Relaxed structures: HfTiGe2O8

One point defect at a time was put into HfTiGe2O8: O vacancy (site 1 of 4); Ti-on-Ge antisite (site 2 of 2). The perfect cell has 24 atoms. Its lattice was held, and the atoms relaxed.

HfTiGe2O8 (Imm2), relaxed in SG4 (VASP):
{"group": "Imm2", "cell": {"a": 6.396, "b": 6.492, "c": 6.026}, "sites": [["Ge", "2a", 0, 0, 0.2441], ["Ge", "2b", 0, 0.5, 0.4979], ["Hf", "2b", 0, 0.5, 0.001], ["O", "4c", 0.198, 0.5, 0.2704], ["O", "4c", 0.1986, 0.5, 0.7327], ["O", "4d", 0, 0.1878, 0.0069], ["O", "4d", 0, 0.1911, 0.4924], ["Ti", "2a", 0, 0, 0.7522]]}

HfTiGe2O8 (Imm2), relaxed in LDA (VASP):
{"group": "Imm2", "cell": {"a": 6.365, "b": 6.45, "c": 6.015}, "sites": [["Ge", "2a", 0, 0, 0.2451], ["Ge", "2b", 0, 0.5, 0.4981], ["Hf", "2b", 0, 0.5, 0.0011], ["O", "4c", 0.1987, 0.5, 0.2687], ["O", "4c", 0.1993, 0.5, 0.7342], ["O", "4d", 0, 0.188, 0.0052], ["O", "4d", 0, 0.1922, 0.4936], ["Ti", "2a", 0, 0, 0.7523]]}

HfTiGe2O8 (Imm2), relaxed in r2SCAN+D3(BJ) (our DFT code):
{"group": "Imm2", "cell": {"a": 6.376, "b": 6.48, "c": 6.017}, "sites": [["Ge", "2a", 0, 0, 0.2444], ["Ge", "2b", 0, 0.5, 0.4981], ["Hf", "2b", 0, 0.5, 0.0006], ["O", "4c", 0.1982, 0.5, 0.272], ["O", "4c", 0.1993, 0.5, 0.731], ["O", "4d", 0, 0.1873, 0.008], ["O", "4d", 0, 0.1915, 0.4913], ["Ti", "2a", 0, 0, 0.7522]]}

A neutral O vacancy (site 1 of 4) in HfTiGe2O8 (Imm2), 24-atom cell, relaxed in HSE06 (our DFT code):
23
Lattice="0 0 6.0087 -6.386 0 0 0 -6.4958 0" pbc="T T T"
O -6.359 -5.264 0.008
O -6.359 -1.232 0.008
Ge -3.2 0 0.037
O -3.221 -4.484 0.057
O -3.221 -2.012 0.057
O -4.454 0 1.395
O -1.927 0 1.391
Ge -3.081 -3.248 1.502
O -1.316 -3.248 1.543
Ti -6.374 0 1.573
O -3.296 -4.449 2.907
Ge -6.156 -3.248 2.858
O -3.296 -2.047 2.907
Hf -3.177 0 3.019
O -6.374 -5.301 3.103
O -6.374 -1.195 3.103
O -1.269 -3.248 4.277
O -5.08 -3.248 4.47
Ti -3.237 -3.248 4.473
Ge -6.363 0 4.596
O -4.444 0 4.649
O -1.923 0 4.659
Hf -0.172 -3.248 5.887

A neutral O vacancy (site 1 of 4) in HfTiGe2O8 (Imm2), 24-atom cell, relaxed in PBEsol (our DFT code):
23
Lattice="0 0 6.0344 -6.4005 0 0 0 -6.5001 0" pbc="T T T"
O -6.365 -5.254 0.018
O -3.182 -4.494 0.038
O -3.182 -2.006 0.038
O -6.365 -1.246 0.018
Ge -3.182 0 0.035
O -4.446 0 1.396
O -1.914 0 1.41
Ge -3.124 -3.25 1.518
O -1.323 -3.25 1.575
Ti -6.371 0 1.577
O -3.33 -4.461 2.933
Ge -6.2 -3.25 2.883
O -3.33 -2.039 2.933
Hf -3.178 0 3.028
O -6.367 -5.299 3.109
O -6.367 -1.201 3.109
O -1.29 -3.25 4.254
O -5.121 -3.25 4.529
Ti -3.28 -3.25 4.495
Ge -6.358 0 4.621
O -4.44 0 4.663
O -1.905 0 4.659
Hf -0.262 -3.25 5.89

A neutral O vacancy (site 1 of 4) in HfTiGe2O8 (Imm2), 24-atom cell, relaxed in r2SCAN (our DFT code):
23
Lattice="0 0 6.0251 -6.3933 0 0 0 -6.4983 0" pbc="T T T"
O -6.358 -5.26 0.006
O -6.358 -1.238 0.006
Ge -3.198 0 0.036
O -3.21 -4.493 0.051
O -3.21 -2.005 0.051
O -4.449 0 1.401
O -1.922 0 1.392
Ge -3.111 -3.249 1.511
O -1.327 -3.249 1.558
Ti -6.371 0 1.576
O -3.303 -4.458 2.918
Ge -6.192 -3.249 2.877
O -3.303 -2.04 2.918
Hf -3.16 0 3.027
O -6.381 -5.297 3.112
O -6.381 -1.202 3.112
O -1.27 -3.249 4.276
O -5.103 -3.249 4.486
Ti -3.256 -3.249 4.486
Ge -6.358 0 4.611
O -4.444 0 4.654
O -1.913 0 4.671
Hf -0.201 -3.249 5.902

A neutral O vacancy (site 1 of 4) in HfTiGe2O8 (Imm2), 24-atom cell, relaxed in SG4 (VASP):
23
Lattice="0 0 6.0259 -6.3955 0 0 0 -6.4923 0" pbc="T T T"
O -6.37 -5.247 0.015
O -3.173 -4.49 0.038
O -3.173 -2.002 0.038
O -6.37 -1.245 0.015
Ge -3.175 0 0.033
O -4.444 0 1.386
O -1.919 0 1.419
Ge -3.121 -3.246 1.518
O -1.318 -3.246 1.573
Ti -6.376 0 1.573
O -3.323 -4.458 2.929
Ge -6.191 -3.246 2.883
O -3.323 -2.034 2.929
Hf -3.208 0 3.023
O -6.351 -5.29 3.104
O -6.351 -1.202 3.104
O -1.279 -3.246 4.25
O -5.116 -3.246 4.524
Ti -3.267 -3.246 4.489
Ge -6.362 0 4.614
O -1.909 0 4.639
O -4.44 0 4.662
Hf -0.251 -3.246 5.888

A neutral O vacancy (site 1 of 4) in HfTiGe2O8 (Imm2), 24-atom cell, relaxed in LDA (VASP):
23
Lattice="0 0 6.0154 -6.3651 0 0 0 -6.4498 0" pbc="T T T"
O -6.319 -5.203 0.025
O -3.138 -4.469 0.021
O -3.138 -1.981 0.021
O -6.319 -1.247 0.025
Ge -3.149 0 0.027
O -4.408 0 1.4
O -1.886 0 1.412
Ge -3.169 -3.225 1.519
O -1.33 -3.225 1.584
Ti -6.319 0 1.56
Ge -6.204 -3.225 2.889
O -3.319 -4.438 2.95
O -3.319 -2.012 2.95
Hf -3.135 0 3.016
O -6.323 -5.246 3.084
O -6.323 -1.203 3.084
O -1.293 -3.225 4.231
O -5.121 -3.225 4.527
Ti -3.279 -3.225 4.48
Ge -6.306 0 4.599
O -4.406 0 4.631
O -1.87 0 4.63
Hf -0.303 -3.225 5.878

A neutral O vacancy (site 1 of 4) in HfTiGe2O8 (Imm2), 24-atom cell, relaxed in r2SCAN+D3(BJ) (our DFT code):
23
Lattice="0 0 6.0168 -6.3759 0 0 0 -6.4797 0" pbc="T T T"
O -6.332 -5.244 0.007
O -6.332 -1.236 0.007
Ge -3.192 0 0.035
O -3.207 -4.483 0.051
O -3.207 -1.997 0.051
O -4.434 0 1.405
O -1.912 0 1.383
Ge -3.118 -3.24 1.509
O -1.331 -3.24 1.558
Ti -6.345 0 1.572
O -3.298 -4.448 2.916
Ge -6.178 -3.24 2.871
O -3.298 -2.032 2.916
Hf -3.127 0 3.024
O -6.37 -5.278 3.108
O -6.37 -1.202 3.108
O -1.271 -3.24 4.271
O -5.095 -3.24 4.473
Ti -3.248 -3.24 4.48
Ge -6.334 0 4.603
O -4.429 0 4.641
O -1.9 0 4.671
Hf -0.202 -3.24 5.898

A neutral Ti-on-Ge antisite (site 2 of 2) in HfTiGe2O8 (Imm2), 24-atom cell, relaxed in HSE06 (our DFT code):
24
Lattice="0 0 6.0087 -6.386 0 0 0 -6.4958 0" pbc="T T T"
O -3.193 -4.485 0.046
O -3.193 -2.011 0.046
Ge -3.193 0 0.026
O -4.458 0 1.381
O -1.928 0 1.381
Ge -3.193 -3.248 1.529
Ti 0 0 1.516
O -5.104 -3.248 1.598
O -1.282 -3.248 1.598
O 0 -5.224 2.998
O -3.193 -4.462 2.963
Ge 0 -3.248 2.983
O -3.193 -2.034 2.963
O 0 -1.272 2.998
Hf -3.193 0 3.01
O -5.124 -3.248 4.359
O -1.262 -3.248 4.359
Ti -3.193 -3.248 4.489
Ti 0 0 4.556
O -4.442 0 4.652
O -1.944 0 4.652
O 0 -5.275 6.002
Hf 0 -3.248 5.995
O 0 -1.221 6.002

A neutral Ti-on-Ge antisite (site 2 of 2) in HfTiGe2O8 (Imm2), 24-atom cell, relaxed in PBEsol (our DFT code):
24
Lattice="0 0 6.0344 -6.4005 0 0 0 -6.5001 0" pbc="T T T"
O -3.2 -4.492 0.04
O -3.2 -2.009 0.04
Ge -3.2 0 0.027
O -4.471 0 1.395
O -1.93 0 1.395
Ge -3.2 -3.25 1.538
Ti 0 0 1.538
O -5.115 -3.25 1.591
O -1.285 -3.25 1.591
O 0 -5.225 3.009
O -3.2 -4.47 2.979
Ge 0 -3.25 2.994
O -3.2 -2.03 2.979
O 0 -1.275 3.009
Hf -3.2 0 3.026
O -5.134 -3.25 4.381
O -1.266 -3.25 4.381
Ti -3.2 -3.25 4.512
Ti 0 0 4.589
O -4.454 0 4.665
O -1.947 0 4.665
O 0 -5.275 6.028
Hf 0 -3.25 6.013
O 0 -1.225 6.028

A neutral Ti-on-Ge antisite (site 2 of 2) in HfTiGe2O8 (Imm2), 24-atom cell, relaxed in r2SCAN (our DFT code):
24
Lattice="0 0 6.0251 -6.3933 0 0 0 -6.4983 0" pbc="T T T"
O -3.197 -4.492 0.049
O -3.197 -2.006 0.049
Ge -3.197 0 0.029
O -4.463 0 1.388
O -1.931 0 1.388
Ge -3.197 -3.249 1.536
Ti 0 0 1.52
O -5.108 -3.249 1.598
O -1.286 -3.249 1.598
O 0 -5.218 3.006
O -3.197 -4.468 2.967
Ge 0 -3.249 2.99
O -3.197 -2.03 2.967
O 0 -1.281 3.006
Hf -3.197 0 3.021
O -5.131 -3.249 4.371
O -1.262 -3.249 4.371
Ti -3.197 -3.249 4.506
Ti 0 0 4.565
O -4.446 0 4.665
O -1.948 0 4.665
O 0 -5.271 6.018
Hf 0 -3.249 6.01
O 0 -1.227 6.018

A neutral Ti-on-Ge antisite (site 2 of 2) in HfTiGe2O8 (Imm2), 24-atom cell, relaxed in SG4 (VASP):
24
Lattice="0 0 6.0259 -6.3955 0 0 0 -6.4923 0" pbc="T T T"
O -3.198 -4.487 0.042
O -3.198 -2.005 0.042
Ge -3.198 0 0.028
O -4.464 0 1.397
O -1.931 0 1.397
Ge -3.198 -3.246 1.538
Ti 0 0 1.527
O -5.112 -3.246 1.587
O -1.283 -3.246 1.587
O 0 -5.216 3.006
O -3.198 -4.468 2.974
Ge 0 -3.246 2.991
O -3.198 -2.024 2.974
O 0 -1.276 3.006
Hf -3.198 0 3.022
O -5.133 -3.246 4.379
O -1.262 -3.246 4.379
Ti -3.198 -3.246 4.508
Ti 0 0 4.573
O -4.448 0 4.656
O -1.948 0 4.656
O 0 -5.265 6.02
Hf 0 -3.246 6.006
O 0 -1.227 6.02

A neutral Ti-on-Ge antisite (site 2 of 2) in HfTiGe2O8 (Imm2), 24-atom cell, relaxed in LDA (VASP):
24
Lattice="0 0 6.0154 -6.3651 0 0 0 -6.4498 0" pbc="T T T"
O -3.183 -4.465 0.037
O -3.183 -1.985 0.037
Ge -3.183 0 0.029
O -4.448 0 1.407
O -1.918 0 1.407
Ge -3.183 -3.225 1.532
Ti 0 0 1.503
O -5.086 -3.225 1.577
O -1.279 -3.225 1.577
O 0 -5.182 3.006
O -3.183 -4.44 2.979
Ge 0 -3.225 2.987
O -3.183 -2.009 2.979
O 0 -1.268 3.006
Hf -3.183 0 3.021
O -5.103 -3.225 4.382
O -1.262 -3.225 4.382
Ti -3.183 -3.225 4.501
Ti 0 0 4.54
O -4.435 0 4.641
O -1.93 0 4.641
O 0 -5.232 6.011
Hf 0 -3.225 5.994
O 0 -1.218 6.011

A neutral Ti-on-Ge antisite (site 2 of 2) in HfTiGe2O8 (Imm2), 24-atom cell, relaxed in r2SCAN+D3(BJ) (our DFT code):
24
Lattice="0 0 6.0168 -6.3759 0 0 0 -6.4797 0" pbc="T T T"
Ge -3.188 0 0.03
O -3.188 -4.481 0.05
O -3.188 -1.998 0.05
O -4.451 0 1.386
O -1.925 0 1.386
Ge -3.188 -3.24 1.534
Ti 0 0 1.512
O -5.092 -3.24 1.596
O -1.283 -3.24 1.596
O 0 -5.201 3.004
O -3.188 -4.456 2.964
Ge 0 -3.24 2.986
O -3.188 -2.024 2.964
O 0 -1.279 3.004
Hf -3.188 0 3.018
O -5.116 -3.24 4.365
O -1.26 -3.24 4.365
Ti -3.188 -3.24 4.501
Ti 0 0 4.552
O -4.435 0 4.66
O -1.941 0 4.66
O 0 -5.256 6.01
Hf 0 -3.24 6.001
O 0 -1.224 6.01
